Relaxed structures: In2SeS

Sheets with different numbers of (0001) layers were taken from layered In2SeS, stacked as in the bulk. Indices refer to the conventional cell of the ordered crystal (R3m). Each sheet stands free in vacuum, and its atoms and in-plane lattice relaxed.

A sheet of In2SeS (R3m), 3 layers, relaxed in PBE+D3(BJ) (VASP):
12
Lattice="3.9562 0 0 -1.9781 3.4261 0 0 0 34.6135" pbc="T T F"
S 0 2.284 6.486
In 0 0 7.632
In 0 0 10.428
Se 0 2.284 11.756
S 1.978 1.142 14.68
In 0 2.284 15.819
In 0 2.284 18.613
Se 1.978 1.142 19.94
S 0 0 22.86
In 1.978 1.142 24
In 1.978 1.142 26.796
Se 0 0 28.131
